Tetragonal YTiAl2O6 from first principles

This crystal was built from LaLuAl2O6 (I-42m; itself made from LaAlO3 by substitution) by replacing La by Y, then replacing Lu by Ti.

The geometry is from PBE (VASP, 520 eV cutoff) under symmetry constraints. Single-point runs followed with the hybrid PBEsol0 (our DFT code). Values from rVV10+U (our DFT code; an effective U of 4 eV on Ti d (orthogonalised atomic orbitals)) follow a separate relaxation.

Computing times, on virtual CPUs of a shared Intel Xeon (Granite Rapids) server
Method | k-points | One run
PBE (VASP) | 6×6×6 | not given
rVV10+U (our DFT code) | 6×6×6 | 57 s on 1 CPU
r2SCAN (our DFT code) | 6×6×6 | 70 s on 1 CPU
PBEsol0 (our DFT code) | 4×4×4 | 5.3 min on 1 CPU
One run is the wall time to compute the 10-atom cell from scratch, at fixed geometry with those k-points, plus any analysis of its bands, orbitals and charges, which differs between methods.

A machine-learned potential finds that this structure, once disturbed, distorts and gains at least 107 meV per atom. Bulk YTiAl2O6 was computed with parallel spins. At its relaxed geometry under PBE, one antiparallel start ends within 15 meV per magnetic atom, so the true order is left open.

data_YTiAl2O6
_symmetry_space_group_name_H-M 'I-42m'
_symmetry_Int_Tables_number 121
_cell_length_a 5.16
_cell_length_b 5.16
_cell_length_c 7.369
_cell_angle_alpha 90
_cell_angle_beta 90
_cell_angle_gamma 90
loop_
_atom_site_label
_atom_site_fract_x
_atom_site_fract_y
_atom_site_fract_z
O1 0.3259 0.3259 0.2678
O2 0 0.5 0
Al1 0 0.5 0.25
Y1 0 0 0.5
Ti1 0 0 0

Property | Method and value
Band gap (eV) | PBE gives 0.00, PBEsol0 gives 3.19, rVV10+U gives 2.45
Formation energy (eV/atom) | PBE gives −2.943
Spin moment per atom (μB) | PBE gives 0.10, PBEsol0 gives 0.10, rVV10+U gives 0.10
Volume per atom (Å³) | PBE gives 9.81, rVV10+U gives 9.96

It has no band gap in PBE.

At 0 K, PBE in our DFT code finds it unstable, with imaginary vibration at the zone centre (down to 238i cm⁻¹).